Relaxed structures: Y3O2

In Y3O2, every O atom was replaced by C or P. Each began in the structure of Y3O2, and the atoms and the lattice relaxed within its symmetry.

Y3O2 (R-3m), relaxed in OFR2 (VASP):
{"group": "R-3m", "cell": {"a": 3.465, "c": 25.281}, "sites": [["O", "6c", 0, 0, 0.3818], ["Y", "3a", 0, 0, 0], ["Y", "6c", 0, 0, 0.2237]]}

Y3O2 (R-3m), relaxed in HSE06 (our DFT code):
{"group": "R-3m", "cell": {"a": 3.499, "c": 25.461}, "sites": [["O", "6c", 0, 0, 0.3794], ["Y", "3a", 0, 0, 0], ["Y", "6c", 0, 0, 0.2225]]}

Y3C2 (R-3m), relaxed in OFR2 (VASP):
{"group": "R-3m", "cell": {"a": 3.605, "c": 27.833}, "sites": [["C", "6c", 0, 0, 0.3902], ["Y", "3a", 0, 0, 0], ["Y", "6c", 0, 0, 0.2354]]}

Y3C2 (R-3m), relaxed in HSE06 (our DFT code):
{"group": "R-3m", "cell": {"a": 3.628, "c": 28.306}, "sites": [["C", "6c", 0, 0, 0.3897], ["Y", "3a", 0, 0, 0], ["Y", "6c", 0, 0, 0.2374]]}

Y3P2 (R-3m), relaxed in PBEsol (our DFT code):
{"group": "R-3m", "cell": {"a": 3.917, "c": 28.59}, "sites": [["P", "6c", 0, 0, 0.3907], ["Y", "3a", 0, 0, 0], ["Y", "6c", 0, 0, 0.2236]]}

Y3P2 (R-3m), relaxed in OFR2 (VASP):
{"group": "R-3m", "cell": {"a": 3.935, "c": 28.701}, "sites": [["P", "6c", 0, 0, 0.3908], ["Y", "3a", 0, 0, 0], ["Y", "6c", 0, 0, 0.2232]]}

Y3P2 (R-3m), relaxed in HSE06 (our DFT code):
{"group": "R-3m", "cell": {"a": 3.959, "c": 28.918}, "sites": [["P", "6c", 0, 0, 0.3906], ["Y", "3a", 0, 0, 0], ["Y", "6c", 0, 0, 0.2235]]}

Y3C2 (R-3m), held on the lattice of Y3O2, relaxed in r2SCAN (our DFT code):
{"group": "R-3m", "cell": {"a": 3.496, "c": 25.476}, "sites": [["C", "6c", 0, 0, 0.3933], ["Y", "3a", 0, 0, 0], ["Y", "6c", 0, 0, 0.2286]]}

Y3C2 (R-3m), held on the lattice of Y3O2, relaxed in PBEsol (our DFT code):
{"group": "R-3m", "cell": {"a": 3.448, "c": 25.217}, "sites": [["C", "6c", 0, 0, 0.3935], ["Y", "3a", 0, 0, 0], ["Y", "6c", 0, 0, 0.2275]]}

Y3C2 (R-3m), held on the lattice of Y3O2, relaxed in OFR2 (VASP):
{"group": "R-3m", "cell": {"a": 3.465, "c": 25.282}, "sites": [["C", "6c", 0, 0, 0.3933], ["Y", "3a", 0, 0, 0], ["Y", "6c", 0, 0, 0.2278]]}

Y3C2 (R-3m), held on the lattice of Y3O2, relaxed in HSE06 (our DFT code):
{"group": "R-3m", "cell": {"a": 3.499, "c": 25.464}, "sites": [["C", "6c", 0, 0, 0.3933], ["Y", "3a", 0, 0, 0], ["Y", "6c", 0, 0, 0.2294]]}
